Monoclinic PbMoS2Se2 from first principles

PbMoS2Se2 was modelled from SnMoS2Se2 (Cm; itself made from MoSe2 by substitution) by replacing Sn by Pb.

How was it computed?
The geometry is from rev-vdW-DF2 (VASP, 500 eV cutoff) under symmetry constraints.

Computing times, on virtual CPUs of a shared server
Method | k-points | One run
rev-vdW-DF2 (VASP) | 11×6×11 | 2.5 min on 4 CPUs
r2SCAN (VASP) | 11×6×11 | 3 min on 4 CPUs
One run is the wall time to compute the 6-atom cell from scratch, at fixed geometry with those k-points, plus any analysis of its bands, orbitals and charges, which differs between methods.

The density of states is a broadened average over interpolated bands, and can be 20% or more from the value at the Fermi level itself. The formation energy's elemental references include the S8 molecule.

Where are the atoms?
The crystal is monoclinic (Cm). Its primitive cell in fractional coordinates:
a, b, c = 3.371, 6.955, 6.202 Å; α, β, γ = 101.44°, 105.77°, 90°
S 0.6315 0.2518 0.263
S 0.373 0.1753 0.746
Se 0.1466 0.6646 0.2933
Se 0.8515 0.5438 0.703
Mo 0.0098 0.3434 0.0195
Pb 0.4886 0.8547 0.9772

What does the calculation predict?
Method | Formation energy (eV/atom) | Volume per atom (Å³) | Density of states at E_F (states/eV per atom)
rev-vdW-DF2 | −0.335 | 22.82 | 0.43

It has no band gap in rev-vdW-DF2, and the states at the Fermi level are mainly Se p and Mo d.